Relaxed structures: Ca2SnTe3

In Ca2SnTe3, one Sn atom in 5 was replaced by Ag, Pb or Bi. All runs used one cell of 30 atoms, in which the atoms and the lattice relaxed.

Ca2SnTe3 (C2/m), relaxed in r2SCAN (our DFT code):
{"group": "C2/m", "cell": {"a": 7.817, "b": 13.623, "c": 4.52, "beta": 125.32}, "sites": [["Ca", "4g", 0, 0.3342, 0], ["Sn", "2a", 0, 0, 0], ["Te", "2d", 0, 0.5, 0.5], ["Te", "4h", 0, 0.1673, 0.5]]}

Ca2SnTe3 (C2/m), relaxed in PBEsol (our DFT code):
{"group": "C2/m", "cell": {"a": 7.71, "b": 13.451, "c": 4.456, "beta": 125.28}, "sites": [["Ca", "4g", 0, 0.3342, 0], ["Sn", "2a", 0, 0, 0], ["Te", "2d", 0, 0.5, 0.5], ["Te", "4h", 0, 0.1672, 0.5]]}

Ca2SnTe3 (C2/m), relaxed in r2SCAN+SOC (our DFT code):
{"group": "C2/m", "cell": {"a": 7.818, "b": 13.624, "c": 4.52, "beta": 125.32}, "sites": [["Ca", "4g", 0, 0.3342, 0], ["Sn", "2a", 0, 0, 0], ["Te", "2d", 0, 0.5, 0.5], ["Te", "4h", 0, 0.1674, 0.5]]}

Ca2SnTe3 (C2/m), relaxed in HISS (our DFT code):
{"group": "C2/m", "cell": {"a": 7.812, "b": 13.607, "c": 4.521, "beta": 125.35}, "sites": [["Ca", "4g", 0, 0.3341, 0], ["Sn", "2a", 0, 0, 0], ["Te", "2d", 0, 0.5, 0.5], ["Te", "4h", 0, 0.1665, 0.5]]}

Ca2SnTe3 (C2/m), relaxed in LDA (CP2K):
{"group": "C2/m", "cell": {"a": 7.644, "b": 13.331, "c": 4.419, "beta": 125.28}, "sites": [["Ca", "4g", 0, 0.3344, 0], ["Sn", "2a", 0, 0, 0], ["Te", "2d", 0, 0.5, 0.5], ["Te", "4h", 0, 0.1677, 0.5]]}

Ag substituting for Sn in Ca2SnTe3 (C2/m), 1 in 5, relaxed in r2SCAN (our DFT code):
{"group": "C2/m", "cell": {"a": 14.916, "b": 13.569, "c": 10.995, "beta": 119.86}, "sites": [["Ag", "2a", 0, 0, 0], ["Ca", "4g", 0, 0.3307, 0], ["Ca", "8j", 0.0997, 0.1652, 0.3968], ["Ca", "8j", 0.1996, 0.3324, 0.8023], ["Sn", "4i", 0.1044, 0.5, 0.4064], ["Sn", "4i", 0.1986, 0, 0.8042], ["Te", "2c", 0, 0, 0.5], ["Te", "4h", 0, 0.3324, 0.5], ["Te", "4i", 0.1006, 0.5, 0.9029], ["Te", "4i", 0.2028, 0, 0.3015], ["Te", "8j", 0.0992, 0.1623, 0.9017], ["Te", "8j", 0.2002, 0.3333, 0.301]]}

Ag substituting for Sn in Ca2SnTe3 (C2/m), 1 in 5, relaxed in PBEsol (our DFT code):
{"group": "C2/m", "cell": {"a": 14.703, "b": 13.402, "c": 10.83, "beta": 119.85}, "sites": [["Ag", "2a", 0, 0, 0], ["Ca", "4g", 0, 0.3308, 0], ["Ca", "8j", 0.0995, 0.1648, 0.396], ["Ca", "8j", 0.1991, 0.3317, 0.8028], ["Sn", "4i", 0.105, 0.5, 0.408], ["Sn", "4i", 0.1997, 0, 0.8036], ["Te", "2c", 0, 0, 0.5], ["Te", "4h", 0, 0.3322, 0.5], ["Te", "4i", 0.098, 0.5, 0.8993], ["Te", "4i", 0.1994, 0, 0.2949], ["Te", "8j", 0.0985, 0.1609, 0.903], ["Te", "8j", 0.2005, 0.3336, 0.3014]]}

Ag substituting for Sn in Ca2SnTe3 (C2/m), 1 in 5, relaxed in r2SCAN+SOC (our DFT code):
{"group": "C2/m", "cell": {"a": 14.917, "b": 13.572, "c": 10.997, "beta": 119.85}, "sites": [["Ag", "2a", 0, 0, 0], ["Ca", "4g", 0, 0.3307, 0], ["Ca", "8j", 0.0997, 0.1652, 0.3968], ["Ca", "8j", 0.1996, 0.3324, 0.8022], ["Sn", "4i", 0.1045, 0.5, 0.4065], ["Sn", "4i", 0.1985, 0, 0.8043], ["Te", "2c", 0, 0, 0.5], ["Te", "4h", 0, 0.3323, 0.5], ["Te", "4i", 0.1007, 0.5, 0.903], ["Te", "4i", 0.2028, 0, 0.3015], ["Te", "8j", 0.0992, 0.1624, 0.9017], ["Te", "8j", 0.2002, 0.3332, 0.301]]}

Ag substituting for Sn in Ca2SnTe3 (C2/m), 1 in 5, relaxed in HSE06 (our DFT code):
{"group": "C2/m", "cell": {"a": 14.91, "b": 13.559, "c": 10.991, "beta": 119.89}, "sites": [["Ag", "2a", 0, 0, 0], ["Ca", "4g", 0, 0.3311, 0], ["Ca", "8j", 0.1002, 0.1656, 0.3972], ["Ca", "8j", 0.1998, 0.332, 0.802], ["Sn", "4i", 0.1033, 0.5, 0.4052], ["Sn", "4i", 0.1976, 0, 0.804], ["Te", "2c", 0, 0, 0.5], ["Te", "4h", 0, 0.3332, 0.5], ["Te", "4i", 0.1025, 0.5, 0.9054], ["Te", "4i", 0.2051, 0, 0.3048], ["Te", "8j", 0.0988, 0.1624, 0.9015], ["Te", "8j", 0.2004, 0.3343, 0.3004]]}

Ag substituting for Sn in Ca2SnTe3 (C2/m), 1 in 5, relaxed in LDA (CP2K):
{"group": "C2/m", "cell": {"a": 14.58, "b": 13.281, "c": 10.739, "beta": 119.84}, "sites": [["Ag", "2a", 0, 0, 0], ["Ca", "4g", 0, 0.3314, 0], ["Ca", "8j", 0.0994, 0.1646, 0.396], ["Ca", "8j", 0.1989, 0.3317, 0.8029], ["Sn", "4i", 0.1056, 0.5, 0.409], ["Sn", "4i", 0.2001, 0, 0.8036], ["Te", "2c", 0, 0, 0.5], ["Te", "4h", 0, 0.3316, 0.5], ["Te", "4i", 0.0978, 0.5, 0.8989], ["Te", "4i", 0.1988, 0, 0.294], ["Te", "8j", 0.0983, 0.1614, 0.9032], ["Te", "8j", 0.2006, 0.333, 0.3014]]}

Pb substituting for Sn in Ca2SnTe3 (C2/m), 1 in 5, relaxed in r2SCAN (our DFT code):
{"group": "C2/m", "cell": {"a": 15.009, "b": 13.641, "c": 11.081, "beta": 119.57}, "sites": [["Ca", "4g", 0, 0.3341, 0], ["Ca", "8j", 0.1, 0.166, 0.4004], ["Ca", "8j", 0.2005, 0.3348, 0.7999], ["Pb", "2a", 0, 0, 0], ["Sn", "4i", 0.0982, 0.5, 0.3977], ["Sn", "4i", 0.2002, 0, 0.799], ["Te", "2c", 0, 0, 0.5], ["Te", "4h", 0, 0.333, 0.5], ["Te", "4i", 0.1009, 0.5, 0.9013], ["Te", "4i", 0.2026, 0, 0.3049], ["Te", "8j", 0.101, 0.1692, 0.8984], ["Te", "8j", 0.1997, 0.3326, 0.2998]]}

Pb substituting for Sn in Ca2SnTe3 (C2/m), 1 in 5, relaxed in PBEsol (our DFT code):
{"group": "C2/m", "cell": {"a": 14.8, "b": 13.467, "c": 10.925, "beta": 119.53}, "sites": [["Ca", "4g", 0, 0.3339, 0], ["Ca", "8j", 0.1, 0.1661, 0.4004], ["Ca", "8j", 0.2007, 0.3349, 0.7998], ["Pb", "2a", 0, 0, 0], ["Sn", "4i", 0.098, 0.5, 0.3972], ["Sn", "4i", 0.2, 0, 0.7989], ["Te", "2c", 0, 0, 0.5], ["Te", "4h", 0, 0.3332, 0.5], ["Te", "4i", 0.101, 0.5, 0.9016], ["Te", "4i", 0.2027, 0, 0.3054], ["Te", "8j", 0.1011, 0.1691, 0.8982], ["Te", "8j", 0.1997, 0.3327, 0.2998]]}

Pb substituting for Sn in Ca2SnTe3 (C2/m), 1 in 5, relaxed in r2SCAN+SOC (our DFT code):
{"group": "C2/m", "cell": {"a": 15.007, "b": 13.643, "c": 11.079, "beta": 119.58}, "sites": [["Ca", "4g", 0, 0.334, 0], ["Ca", "8j", 0.0999, 0.166, 0.4004], ["Ca", "8j", 0.2006, 0.3349, 0.7999], ["Pb", "2a", 0, 0, 0], ["Sn", "4i", 0.0984, 0.5, 0.3979], ["Sn", "4i", 0.2002, 0, 0.7991], ["Te", "2c", 0, 0, 0.5], ["Te", "4h", 0, 0.333, 0.5], ["Te", "4i", 0.1008, 0.5, 0.9012], ["Te", "4i", 0.2026, 0, 0.305], ["Te", "8j", 0.101, 0.1693, 0.8983], ["Te", "8j", 0.1998, 0.3325, 0.2998]]}

Pb substituting for Sn in Ca2SnTe3 (C2/m), 1 in 5, relaxed in HISS (our DFT code):
{"group": "C2/m", "cell": {"a": 15.003, "b": 13.623, "c": 11.077, "beta": 119.64}, "sites": [["Ca", "4g", 0, 0.334, 0], ["Ca", "8j", 0.1, 0.166, 0.4004], ["Ca", "8j", 0.2004, 0.3347, 0.7999], ["Pb", "2a", 0, 0, 0], ["Sn", "4i", 0.0985, 0.5, 0.3981], ["Sn", "4i", 0.2003, 0, 0.7992], ["Te", "2c", 0, 0, 0.5], ["Te", "4h", 0, 0.3338, 0.5], ["Te", "4i", 0.1008, 0.5, 0.9012], ["Te", "4i", 0.2024, 0, 0.3044], ["Te", "8j", 0.1009, 0.1682, 0.8985], ["Te", "8j", 0.1998, 0.3334, 0.2998]]}

Pb substituting for Sn in Ca2SnTe3 (C2/m), 1 in 5, relaxed in HSE06 (our DFT code):
{"group": "C2/m", "cell": {"a": 14.996, "b": 13.621, "c": 11.072, "beta": 119.6}, "sites": [["Ca", "4g", 0, 0.334, 0], ["Ca", "8j", 0.1, 0.1661, 0.4004], ["Ca", "8j", 0.2005, 0.3348, 0.7998], ["Pb", "2a", 0, 0, 0], ["Sn", "4i", 0.0983, 0.5, 0.3978], ["Sn", "4i", 0.2002, 0, 0.7991], ["Te", "2c", 0, 0, 0.5], ["Te", "4h", 0, 0.3335, 0.5], ["Te", "4i", 0.1008, 0.5, 0.9012], ["Te", "4i", 0.2025, 0, 0.3047], ["Te", "8j", 0.101, 0.1687, 0.8984], ["Te", "8j", 0.1997, 0.333, 0.2998]]}

Pb substituting for Sn in Ca2SnTe3 (C2/m), 1 in 5, relaxed in LDA (CP2K):
{"group": "C2/m", "cell": {"a": 14.668, "b": 13.339, "c": 10.826, "beta": 119.55}, "sites": [["Ca", "4g", 0, 0.3341, 0], ["Ca", "8j", 0.1, 0.1658, 0.4002], ["Ca", "8j", 0.2005, 0.3349, 0.7999], ["Pb", "2a", 0, 0, 0], ["Sn", "4i", 0.0985, 0.5, 0.3979], ["Sn", "4i", 0.1999, 0, 0.7992], ["Te", "2c", 0, 0, 0.5], ["Te", "4h", 0, 0.3325, 0.5], ["Te", "4i", 0.1007, 0.5, 0.9011], ["Te", "4i", 0.202, 0, 0.3038], ["Te", "8j", 0.1008, 0.169, 0.8987], ["Te", "8j", 0.1998, 0.3322, 0.2998]]}

Bi substituting for Sn in Ca2SnTe3 (C2/m), 1 in 5, relaxed in r2SCAN (our DFT code):
{"group": "C2/m", "cell": {"a": 15.005, "b": 13.578, "c": 11.091, "beta": 119.21}, "sites": [["Bi", "2a", 0, 0, 0], ["Ca", "4g", 0, 0.3355, 0], ["Ca", "8j", 0.1009, 0.1653, 0.4018], ["Ca", "8j", 0.1994, 0.3349, 0.7986], ["Sn", "4i", 0.0988, 0.5, 0.3995], ["Sn", "4i", 0.2023, 0, 0.7976], ["Te", "2c", 0, 0, 0.5], ["Te", "4h", 0, 0.3319, 0.5], ["Te", "4i", 0.1031, 0.5, 0.904], ["Te", "4i", 0.2065, 0, 0.3097], ["Te", "8j", 0.0988, 0.1658, 0.9014], ["Te", "8j", 0.1998, 0.3319, 0.299]]}

Bi substituting for Sn in Ca2SnTe3 (C2/m), 1 in 5, relaxed in PBEsol (our DFT code):
{"group": "C2/m", "cell": {"a": 14.812, "b": 13.396, "c": 10.943, "beta": 119.28}, "sites": [["Bi", "2a", 0, 0, 0], ["Ca", "4g", 0, 0.3352, 0], ["Ca", "8j", 0.1008, 0.1656, 0.4019], ["Ca", "8j", 0.1996, 0.3349, 0.7985], ["Sn", "4i", 0.0981, 0.5, 0.3979], ["Sn", "4i", 0.2016, 0, 0.7974], ["Te", "2c", 0, 0, 0.5], ["Te", "4h", 0, 0.3324, 0.5], ["Te", "4i", 0.1024, 0.5, 0.9031], ["Te", "4i", 0.205, 0, 0.3079], ["Te", "8j", 0.0993, 0.1657, 0.9008], ["Te", "8j", 0.1995, 0.3321, 0.299]]}

Bi substituting for Sn in Ca2SnTe3 (C2/m), 1 in 5, relaxed in r2SCAN+SOC (our DFT code):
{"group": "C2/m", "cell": {"a": 15.018, "b": 13.618, "c": 11.095, "beta": 119.45}, "sites": [["Bi", "2a", 0, 0, 0], ["Ca", "4g", 0, 0.3347, 0], ["Ca", "8j", 0.1002, 0.166, 0.4016], ["Ca", "8j", 0.2002, 0.3352, 0.7992], ["Sn", "4i", 0.0993, 0.5, 0.3993], ["Sn", "4i", 0.2015, 0, 0.7988], ["Te", "2c", 0, 0, 0.5], ["Te", "4h", 0, 0.3327, 0.5], ["Te", "4i", 0.1027, 0.5, 0.9037], ["Te", "4i", 0.2061, 0, 0.3105], ["Te", "8j", 0.1004, 0.1682, 0.8991], ["Te", "8j", 0.1996, 0.332, 0.2993]]}

Bi substituting for Sn in Ca2SnTe3 (C2/m), 1 in 5, relaxed in HSE06 (our DFT code):
{"group": "C2/m", "cell": {"a": 14.99, "b": 13.554, "c": 11.078, "beta": 119.13}, "sites": [["Bi", "2a", 0, 0, 0], ["Ca", "4g", 0, 0.3355, 0], ["Ca", "8j", 0.1008, 0.1652, 0.4016], ["Ca", "8j", 0.1992, 0.3348, 0.7986], ["Sn", "4i", 0.0996, 0.5, 0.4003], ["Sn", "4i", 0.2025, 0, 0.7984], ["Te", "2c", 0, 0, 0.5], ["Te", "4h", 0, 0.3324, 0.5], ["Te", "4i", 0.1038, 0.5, 0.905], ["Te", "4i", 0.2076, 0, 0.311], ["Te", "8j", 0.0987, 0.1649, 0.902], ["Te", "8j", 0.1999, 0.3323, 0.299]]}

Bi substituting for Sn in Ca2SnTe3 (C2/m), 1 in 5, relaxed in LDA (CP2K):
{"group": "C2/m", "cell": {"a": 14.685, "b": 13.287, "c": 10.849, "beta": 119.27}, "sites": [["Bi", "2a", 0, 0, 0], ["Ca", "4g", 0, 0.3352, 0], ["Ca", "8j", 0.1008, 0.1654, 0.4019], ["Ca", "8j", 0.1998, 0.3354, 0.7985], ["Sn", "4i", 0.0978, 0.5, 0.3976], ["Sn", "4i", 0.2015, 0, 0.7975], ["Te", "2c", 0, 0, 0.5], ["Te", "4h", 0, 0.3319, 0.5], ["Te", "4i", 0.1028, 0.5, 0.9036], ["Te", "4i", 0.2061, 0, 0.3098], ["Te", "8j", 0.0996, 0.1667, 0.9003], ["Te", "8j", 0.1995, 0.3316, 0.2989]]}
